Relaxed structures: SrAu2AgGe

In SrAu2AgGe, every Ag atom was replaced by Mg, Cu or Pd. Each began in the structure of SrAu2AgGe, and the atoms and the lattice relaxed within its symmetry.

SrAu2AgGe (Imm2), relaxed in rVV10 (VASP):
{"group": "Imm2", "cell": {"a": 4.633, "b": 4.67, "c": 10.849}, "sites": [["Ag", "2b", 0, 0.5, 0.7478], ["Au", "2a", 0, 0, 0.4019], ["Au", "2b", 0, 0.5, 0.2425], ["Ge", "2a", 0, 0, 0.6349], ["Sr", "2a", 0, 0, 0.9996]]}

SrAu2AgGe (Imm2), relaxed in BEEF-vdW (VASP):
{"group": "Imm2", "cell": {"a": 4.716, "b": 4.777, "c": 10.587}, "sites": [["Ag", "2b", 0, 0.5, 0.7454], ["Au", "2a", 0, 0, 0.4009], ["Au", "2b", 0, 0.5, 0.2406], ["Ge", "2a", 0, 0, 0.6405], ["Sr", "2a", 0, 0, 0.9993]]}

SrAu2AgGe (Imm2), relaxed in r2SCAN+SOC (our DFT code):
{"group": "Imm2", "cell": {"a": 4.486, "b": 4.561, "c": 10.761}, "sites": [["Ag", "2b", 0, 0.5, 0.7474], ["Au", "2a", 0, 0, 0.4019], ["Au", "2b", 0, 0.5, 0.244], ["Ge", "2a", 0, 0, 0.6327], ["Sr", "2a", 0, 0, 0.0008]]}

SrAu2AgGe (Imm2), relaxed in HSE06 (our DFT code):
{"group": "Imm2", "cell": {"a": 4.644, "b": 4.724, "c": 10.308}, "sites": [["Ag", "2b", 0, 0.5, 0.7442], ["Au", "2a", 0, 0, 0.3993], ["Au", "2b", 0, 0.5, 0.2413], ["Ge", "2a", 0, 0, 0.6421], ["Sr", "2a", 0, 0, 0.9999]]}

SrAu2MgGe (Imm2), relaxed in PBEsol (our DFT code):
{"group": "Imm2", "cell": {"a": 4.105, "b": 4.424, "c": 11.927}, "sites": [["Au", "2a", 0, 0, 0.4037], ["Au", "2b", 0, 0.5, 0.249], ["Ge", "2a", 0, 0, 0.6171], ["Mg", "2b", 0, 0.5, 0.7531], ["Sr", "2a", 0, 0, 0.0038]]}

SrAu2MgGe (Imm2), relaxed in rVV10 (VASP):
{"group": "Imm2", "cell": {"a": 4.2, "b": 4.498, "c": 12.298}, "sites": [["Au", "2a", 0, 0, 0.4036], ["Au", "2b", 0, 0.5, 0.2485], ["Ge", "2a", 0, 0, 0.6176], ["Mg", "2b", 0, 0.5, 0.7532], ["Sr", "2a", 0, 0, 0.0039]]}

SrAu2MgGe (Imm2), relaxed in BEEF-vdW (VASP):
{"group": "Imm2", "cell": {"a": 4.257, "b": 4.498, "c": 12.255}, "sites": [["Au", "2a", 0, 0, 0.4037], ["Au", "2b", 0, 0.5, 0.2455], ["Ge", "2a", 0, 0, 0.6179], ["Mg", "2b", 0, 0.5, 0.7529], ["Sr", "2a", 0, 0, 0.0068]]}

SrAu2MgGe (Imm2), relaxed in r2SCAN+SOC (our DFT code):
{"group": "Imm2", "cell": {"a": 4.174, "b": 4.448, "c": 11.862}, "sites": [["Au", "2a", 0, 0, 0.403], ["Au", "2b", 0, 0.5, 0.2467], ["Ge", "2a", 0, 0, 0.6186], ["Mg", "2b", 0, 0.5, 0.7539], ["Sr", "2a", 0, 0, 0.0045]]}

SrAu2MgGe (Imm2), relaxed in HSE06 (our DFT code):
{"group": "Imm2", "cell": {"a": 4.245, "b": 4.473, "c": 11.876}, "sites": [["Au", "2a", 0, 0, 0.4031], ["Au", "2b", 0, 0.5, 0.2435], ["Ge", "2a", 0, 0, 0.6192], ["Mg", "2b", 0, 0.5, 0.7532], ["Sr", "2a", 0, 0, 0.0077]]}

SrAu2CuGe (Imm2), unstable to distortion according to a learned potential, relaxed in PBEsol (our DFT code):
{"group": "Imm2", "cell": {"a": 4.346, "b": 4.424, "c": 10.556}, "sites": [["Au", "2a", 0, 0, 0.6011], ["Au", "2b", 0, 0.5, 0.2571], ["Cu", "2b", 0, 0.5, 0.7523], ["Ge", "2a", 0, 0, 0.3639], ["Sr", "2a", 0, 0, 0.9989]]}

SrAu2CuGe (Imm2), unstable to distortion according to a learned potential, relaxed in rVV10 (VASP):
{"group": "Imm2", "cell": {"a": 4.561, "b": 4.666, "c": 10.399}, "sites": [["Au", "2a", 0, 0, 0.6024], ["Au", "2b", 0, 0.5, 0.2601], ["Cu", "2b", 0, 0.5, 0.7542], ["Ge", "2a", 0, 0, 0.3559], ["Sr", "2a", 0, 0, 0.0008]]}

SrAu2CuGe (Imm2), unstable to distortion according to a learned potential, relaxed in BEEF-vdW (VASP):
{"group": "Imm2", "cell": {"a": 4.593, "b": 4.689, "c": 10.369}, "sites": [["Au", "2a", 0, 0, 0.6019], ["Au", "2b", 0, 0.5, 0.2605], ["Cu", "2b", 0, 0.5, 0.7571], ["Ge", "2a", 0, 0, 0.3539], ["Sr", "2a", 0, 0, 0.9999]]}

SrAu2CuGe (Imm2), unstable to distortion according to a learned potential, relaxed in r2SCAN+SOC (our DFT code):
{"group": "Imm2", "cell": {"a": 4.466, "b": 4.515, "c": 10.288}, "sites": [["Au", "2a", 0, 0, 0.6035], ["Au", "2b", 0, 0.5, 0.2578], ["Cu", "2b", 0, 0.5, 0.7538], ["Ge", "2a", 0, 0, 0.359], ["Sr", "2a", 0, 0, 0.9993]]}

SrAu2CuGe (Imm2), unstable to distortion according to a learned potential, relaxed in HSE06 (our DFT code):
{"group": "Imm2", "cell": {"a": 4.571, "b": 4.617, "c": 10.09}, "sites": [["Au", "2a", 0, 0, 0.6042], ["Au", "2b", 0, 0.5, 0.2596], ["Cu", "2b", 0, 0.5, 0.7572], ["Ge", "2a", 0, 0, 0.3532], ["Sr", "2a", 0, 0, 0.999]]}

SrAu2PdGe (Imm2), relaxed in PBEsol (our DFT code):
{"group": "Imm2", "cell": {"a": 4.137, "b": 4.375, "c": 11.263}, "sites": [["Au", "2a", 0, 0, 0.5937], ["Au", "2b", 0, 0.5, 0.2578], ["Ge", "2a", 0, 0, 0.3713], ["Pd", "2b", 0, 0.5, 0.7509], ["Sr", "2a", 0, 0, 0.9996]]}

SrAu2PdGe (Imm2), relaxed in rVV10 (VASP):
{"group": "Imm2", "cell": {"a": 4.285, "b": 4.55, "c": 11.39}, "sites": [["Au", "2a", 0, 0, 0.5934], ["Au", "2b", 0, 0.5, 0.26], ["Ge", "2a", 0, 0, 0.3689], ["Pd", "2b", 0, 0.5, 0.7511], ["Sr", "2a", 0, 0, 0.9999]]}

SrAu2PdGe (Imm2), relaxed in BEEF-vdW (VASP):
{"group": "Imm2", "cell": {"a": 4.355, "b": 4.585, "c": 11.237}, "sites": [["Au", "2a", 0, 0, 0.5941], ["Au", "2b", 0, 0.5, 0.2607], ["Ge", "2a", 0, 0, 0.3667], ["Pd", "2b", 0, 0.5, 0.7535], ["Sr", "2a", 0, 0, 0.9984]]}

SrAu2PdGe (Imm2), relaxed in r2SCAN+SOC (our DFT code):
{"group": "Imm2", "cell": {"a": 4.244, "b": 4.425, "c": 11.129}, "sites": [["Au", "2a", 0, 0, 0.5945], ["Au", "2b", 0, 0.5, 0.2575], ["Ge", "2a", 0, 0, 0.3692], ["Pd", "2b", 0, 0.5, 0.7529], ["Sr", "2a", 0, 0, 0.9992]]}

SrAu2PdGe (Imm2), relaxed in HSE06 (our DFT code):
{"group": "Imm2", "cell": {"a": 4.283, "b": 4.502, "c": 11.038}, "sites": [["Au", "2a", 0, 0, 0.5945], ["Au", "2b", 0, 0.5, 0.2591], ["Ge", "2a", 0, 0, 0.3666], ["Pd", "2b", 0, 0.5, 0.7544], ["Sr", "2a", 0, 0, 0.9986]]}

SrAu2CuGe (Imm2), held on the lattice of SrAu2AgGe, relaxed in r2SCAN (our DFT code):
{"group": "Imm2", "cell": {"a": 4.545, "b": 4.585, "c": 10.671}, "sites": [["Au", "2a", 0, 0, 0.3968], ["Au", "2b", 0, 0.5, 0.2435], ["Cu", "2b", 0, 0.5, 0.7429], ["Ge", "2a", 0, 0, 0.6417], ["Sr", "2a", 0, 0, 0.0017]]}

SrAu2CuGe (Imm2), held on the lattice of SrAu2AgGe, relaxed in PBEsol (our DFT code):
{"group": "Imm2", "cell": {"a": 4.397, "b": 4.486, "c": 10.888}, "sites": [["Au", "2a", 0, 0, 0.3982], ["Au", "2b", 0, 0.5, 0.2475], ["Cu", "2b", 0, 0.5, 0.7438], ["Ge", "2a", 0, 0, 0.6352], ["Sr", "2a", 0, 0, 0.0021]]}

SrAu2CuGe (Imm2), held on the lattice of SrAu2AgGe, relaxed in rVV10 (VASP):
{"group": "Imm2", "cell": {"a": 4.632, "b": 4.67, "c": 10.849}, "sites": [["Au", "2a", 0, 0, 0.3982], ["Au", "2b", 0, 0.5, 0.2442], ["Cu", "2b", 0, 0.5, 0.7428], ["Ge", "2a", 0, 0, 0.6414], ["Sr", "2a", 0, 0, 0.0001]]}

SrAu2CuGe (Imm2), held on the lattice of SrAu2AgGe, relaxed in BEEF-vdW (VASP):
{"group": "Imm2", "cell": {"a": 4.716, "b": 4.777, "c": 10.588}, "sites": [["Au", "2a", 0, 0, 0.3967], ["Au", "2b", 0, 0.5, 0.2422], ["Cu", "2b", 0, 0.5, 0.7401], ["Ge", "2a", 0, 0, 0.6467], ["Sr", "2a", 0, 0, 0.001]]}

SrAu2CuGe (Imm2), held on the lattice of SrAu2AgGe, relaxed in r2SCAN+SOC (our DFT code):
{"group": "Imm2", "cell": {"a": 4.487, "b": 4.562, "c": 10.759}, "sites": [["Au", "2a", 0, 0, 0.3969], ["Au", "2b", 0, 0.5, 0.2453], ["Cu", "2b", 0, 0.5, 0.744], ["Ge", "2a", 0, 0, 0.6387], ["Sr", "2a", 0, 0, 0.0018]]}

SrAu2CuGe (Imm2), held on the lattice of SrAu2AgGe, relaxed in HSE06 (our DFT code):
{"group": "Imm2", "cell": {"a": 4.645, "b": 4.722, "c": 10.311}, "sites": [["Au", "2a", 0, 0, 0.3947], ["Au", "2b", 0, 0.5, 0.2422], ["Cu", "2b", 0, 0.5, 0.741], ["Ge", "2a", 0, 0, 0.6468], ["Sr", "2a", 0, 0, 0.002]]}
